Pt6Al5In3Si (R3)

Pt6Al5In3Si was modelled from Pt6Ga8Si (R-3) by replacing Ga by In, then replacing 62.5% of the In by Al in an ordered pattern.

We optimised the atoms and lattice with plane-wave r2SCAN in our DFT code, keeping the symmetry. For comparison we relaxed it with the hybrid HSE06 (our DFT code), PBEsol (our DFT code) and the machine-learned potential MACE-MPA-0.

Computing times, on virtual CPUs of a shared AMD EPYC server
Method | k-points | One run
r2SCAN (our DFT code) | 5×5×5 | 2 min on 1 CPU
PBEsol (our DFT code) | 5×5×5 | 57 s on 1 CPU
r2SCAN+SOC (our DFT code) | 5×5×5 | 2.3 min on 2 CPUs
MS-B86bl (VASP) | 5×5×5 | not given
HSE06 (our DFT code) | 5×5×5 | 1.7 min on 8 CPUs
MACE-MPA-0 | n/a | under 1 s on 1 CPU
One run is the wall time to compute the 15-atom cell from scratch, at fixed geometry with those k-points, plus any analysis of its bands, orbitals and charges, which differs between methods.

HSE06 tends to make a metal's bands too wide and its moments too large, so a GGA is often nearer to measurement. The density of states is a broadened average over interpolated bands, and can be 20% or more from the value at the Fermi level itself.

{"space_group": "R3 (No. 146, hexagonal axes)", "abc_angstrom": [7.386, 7.386, 16.375], "angles": [90, 90, 120], "sites": [["Si", "3a", 0, 0, 0.9942], ["Al", "3a", 0, 0, 0.3288], ["Al", "3a", 0, 0, 0.6601], ["Al", "9b", 0.0054, 0.3288, 0.2198], ["In", "9b", 0.6579, 0.0027, 0.1206], ["Pt", "9b", 0.0016, 0.3244, 0.0508], ["Pt", "9b", 0.6659, 0.0073, 0.2811]]}

Property | r2SCAN | HSE06 | PBEsol | MACE-MPA-0
Formation energy (eV/atom) | −0.785 | −0.868 | −0.718 | −0.698
Volume per atom (Å³) | 17.19 | 17.13 | 17.05 | 17.45
Bulk modulus (GPa) | 156 | n/a | 155 | 136
Density of states within 0.4 eV of E_F (states/eV per atom) | 0.18 | 0.16 | 0.20 | n/a
Shear modulus (GPa) | 65 | n/a | 62 | 45
Debye temperature from elasticity (K) | 317 | n/a | 310 | 267

It has no band gap in r2SCAN. It has none in HSE06 either.

At 0 K, PBEsol finds no imaginary vibration at the zone centre. Its r2SCAN energy of mixing from Pt6In8Si and Pt6Al8Si in the R-3 structure is +60 meV/atom.